Relaxed structures: Ca3IrSn3

One point defect at a time was put into Ca3IrSn3: Ca vacancy (8-fold site); Ca interstitial; N interstitial. The perfect cell has 28 atoms. Its lattice was held, and the atoms relaxed.

Ca3IrSn3 (P-1), relaxed in r2SCAN:
{"group": "P-1", "cell": {"a": 4.603, "b": 6.085, "c": 14.613, "alpha": 84.31, "beta": 80.94, "gamma": 67.78}, "sites": [["Ca", "2i", 0.0222, 0.341, 0.6151], ["Ca", "2i", 0.0987, 0.7219, 0.0811], ["Ca", "2i", 0.2409, 0.7579, 0.7602], ["Ir", "2i", 0.2577, 0.0965, 0.3886], ["Sn", "2i", 0.3422, 0.7769, 0.538], ["Sn", "2i", 0.3839, 0.1552, 0.0774], ["Sn", "2i", 0.4657, 0.8279, 0.24]]}

Ca3IrSn3 (P-1), relaxed in PBEsol:
{"group": "P-1", "cell": {"a": 4.554, "b": 6.029, "c": 14.501, "alpha": 89.08, "beta": 80.97, "gamma": 67.81}, "sites": [["Ca", "2i", 0.0005, 0.7584, 0.2402], ["Ca", "2i", 0.18, 0.7211, 0.9187], ["Ca", "2i", 0.3634, 0.6587, 0.6151], ["Ir", "2i", 0.3546, 0.9037, 0.3875], ["Sn", "2i", 0.1181, 0.226, 0.5372], ["Sn", "2i", 0.2923, 0.1752, 0.2395], ["Sn", "2i", 0.46, 0.1568, 0.9228]]}

A neutral Ca vacancy (8-fold site) in Ca3IrSn3 (P-1), 28-atom cell, relaxed in r2SCAN:
27
Lattice="-5.6334 2.3016 0.0105 5.6334 6.9047 -0.0105 -0.6508 -2.3016 -14.4161" pbc="T T T"
Sn 0.378 -0.014 -13.329
Sn 0.294 4.659 -13.284
Ca -2.112 2.262 -13.202
Ca 3.499 4.641 -13.218
Sn -1.207 -0.155 -10.956
Ca 0.883 2.356 -10.947
Sn -1.426 4.677 -10.945
Ca -2.388 2.227 -8.945
Ca 3.21 4.658 -8.926
Ir 0.042 4.528 -8.757
Ir 0.105 0.071 -8.728
Sn 0.801 6.889 -7.96
Sn 0.899 2.319 -7.689
Sn -1.619 4.584 -6.651
Sn -1.597 0.007 -6.634
Ca -3.983 2.249 -5.561
Ir -0.829 2.3 -5.557
Ca 1.652 4.662 -5.567
Ir -0.805 6.897 -5.644
Sn 0.829 2.306 -3.474
Ca -1.522 4.597 -3.457
Sn 0.785 6.907 -3.47
Ca 4.11 6.911 -3.443
Ca -4.082 2.299 -1.18
Ca 1.536 4.622 -1.17
Sn -0.879 2.314 -1.098
Sn -0.915 6.891 -1.087

A neutral Ca vacancy (8-fold site) in Ca3IrSn3 (P-1), 28-atom cell, relaxed in PBEsol:
27
Lattice="-5.5826 2.277 -0.001 5.5826 6.8309 0.001 -0.674 -2.277 -14.3053" pbc="T T T"
Sn 0.36 -0.027 -13.229
Sn 0.279 4.621 -13.184
Ca -2.115 2.236 -13.092
Ca 3.43 4.588 -13.129
Sn -1.247 -0.174 -10.884
Sn -1.439 4.65 -10.871
Ca 0.848 2.326 -10.848
Ca -2.375 2.214 -8.88
Ca 3.162 4.597 -8.833
Ir 0.081 0.079 -8.678
Ir 0.027 4.474 -8.701
Sn 0.797 6.819 -7.891
Sn 0.893 2.293 -7.604
Sn -1.621 0.011 -6.599
Sn -1.635 4.534 -6.604
Ir -0.804 6.827 -5.594
Ca -3.967 2.221 -5.527
Ir -0.839 2.274 -5.493
Ca 1.623 4.616 -5.521
Ca -1.518 0.009 -3.415
Sn 0.834 2.282 -3.44
Ca -1.513 4.546 -3.435
Sn 0.782 6.832 -3.435
Ca -4.042 2.274 -1.195
Ca 1.523 4.574 -1.159
Sn -0.879 2.293 -1.09
Sn -0.918 6.813 -1.075

A neutral Ca interstitial in Ca3IrSn3 (P-1), 28-atom cell, relaxed in r2SCAN:
29
Lattice="-5.6334 2.3016 0.0105 5.6334 6.9047 -0.0105 -0.6508 -2.3016 -14.4161" pbc="T T T"
Sn 0.208 4.658 -13.152
Sn 0.247 -0.062 -13.132
Ca -2.229 2.279 -13.087
Ca 3.409 4.621 -13.139
Sn -1.563 -0.012 -10.868
Ca 0.778 2.314 -10.898
Sn -1.572 4.61 -10.85
Ca 0.777 6.888 -10.859
Ir 0.052 -0.001 -8.763
Ca -2.36 2.289 -8.792
Ca 3.237 4.601 -8.81
Ir 0.056 4.592 -8.713
Sn 0.901 2.255 -7.757
Sn 0.835 6.937 -7.731
Sn -1.661 -0.01 -6.602
Sn -1.768 4.594 -6.603
Ca 1.321 4.6 -5.816
Ir -0.793 2.304 -5.561
Ir -0.944 6.886 -5.558
Ca -4.041 2.268 -5.533
Ca -1.401 0.484 -3.439
Sn 1.05 2.298 -3.423
Ca -1.346 4.213 -3.415
Ca 3.061 4.69 -3.378
Sn 0.727 6.882 -3.411
Ca -4.113 2.275 -1.066
Sn -0.855 2.296 -0.969
Sn -0.967 6.913 -0.932
Ca 1.364 4.608 -0.748

A neutral Ca interstitial in Ca3IrSn3 (P-1), 28-atom cell, relaxed in PBEsol:
29
Lattice="-5.5826 2.277 -0.001 5.5826 6.8309 0.001 -0.674 -2.277 -14.3053" pbc="T T T"
Sn 0.227 -0.073 -13.031
Ca -2.237 2.254 -12.99
Sn 0.19 4.617 -13.047
Ca 3.344 4.571 -13.029
Sn -1.593 -0.016 -10.797
Ca 0.744 2.286 -10.814
Sn -1.599 4.562 -10.774
Ca 0.742 6.815 -10.766
Ir 0.031 -0.003 -8.714
Ca -2.357 2.263 -8.733
Ir 0.037 4.541 -8.659
Ca 3.189 4.553 -8.734
Sn 0.893 2.229 -7.694
Sn 0.828 6.862 -7.66
Sn -1.675 -0.007 -6.561
Sn -1.772 4.543 -6.559
Ca 1.302 4.549 -5.76
Ca -4.017 2.243 -5.497
Ir -0.786 2.28 -5.511
Ir -0.938 6.814 -5.51
Ca -1.405 0.484 -3.416
Sn 1.047 2.27 -3.394
Ca -1.337 4.173 -3.39
Sn 0.721 6.813 -3.378
Ca 3.026 4.644 -3.336
Ca -4.07 2.248 -1.073
Sn -0.854 2.271 -0.961
Sn -0.968 6.839 -0.917
Ca 1.356 4.559 -0.736

A neutral N interstitial in Ca3IrSn3 (P-1), 28-atom cell, relaxed in r2SCAN:
29
Lattice="-5.6334 2.3016 0.0105 5.6334 6.9047 -0.0105 -0.6508 -2.3016 -14.4161" pbc="T T T"
Ca 3.377 4.58 -13.489
Sn 0.267 0.052 -13.311
Ca -2.185 2.315 -13.159
Sn 0.23 4.657 -13.197
Ca -4.806 0.029 -10.965
Sn -1.481 0.023 -10.963
Ca 0.826 2.364 -10.951
Sn -1.557 4.654 -10.933
Ca -2.379 2.306 -8.87
Ca 3.268 4.669 -8.86
Ir 0.08 0.041 -8.774
Ir 0.105 4.645 -8.843
Sn 0.86 2.353 -7.766
Sn 0.864 6.936 -7.765
Sn -1.59 4.615 -6.704
Sn -1.605 0.051 -6.568
Ir -0.864 6.911 -5.658
Ir -0.798 2.358 -5.596
Ca 1.658 4.626 -5.559
Ca -3.993 2.353 -5.543
Sn 0.774 6.956 -3.577
Sn 0.798 2.311 -3.453
Ca -1.53 4.602 -3.529
Ca 3.999 6.877 -3.231
Ca -4.101 2.261 -1.158
Ca 1.67 4.797 -1.171
Sn -0.862 2.501 -1.117
N 3.551 6.045 -1.131
Sn -0.845 6.685 -1.135

A neutral N interstitial in Ca3IrSn3 (P-1), 28-atom cell, relaxed in PBEsol:
29
Lattice="-5.5826 2.277 -0.001 5.5826 6.8309 0.001 -0.674 -2.277 -14.3053" pbc="T T T"
Ca 3.327 4.539 -13.363
Sn 0.245 0.052 -13.213
Ca -2.199 2.29 -13.051
Sn 0.213 4.601 -13.092
Ca -4.785 0.029 -10.88
Sn -1.509 0.011 -10.89
Ca 0.789 2.33 -10.855
Sn -1.585 4.608 -10.858
Ca -2.377 2.277 -8.808
Ir 0.086 4.592 -8.79
Ca 3.221 4.616 -8.781
Ir 0.057 0.037 -8.721
Sn 0.854 2.324 -7.694
Sn 0.858 6.858 -7.689
Sn -1.609 4.56 -6.669
Sn -1.625 0.049 -6.532
Ir -0.869 6.833 -5.602
Ca -3.971 2.331 -5.51
Ir -0.799 2.33 -5.537
Ca 1.628 4.569 -5.514
Ca -1.523 4.554 -3.514
Sn 0.781 6.878 -3.545
Sn 0.803 2.29 -3.413
Ca 3.97 6.811 -3.215
Ca -4.071 2.225 -1.16
Ca 1.662 4.754 -1.164
Sn -0.872 2.489 -1.108
N 3.522 6.021 -1.114
Sn -0.846 6.606 -1.125
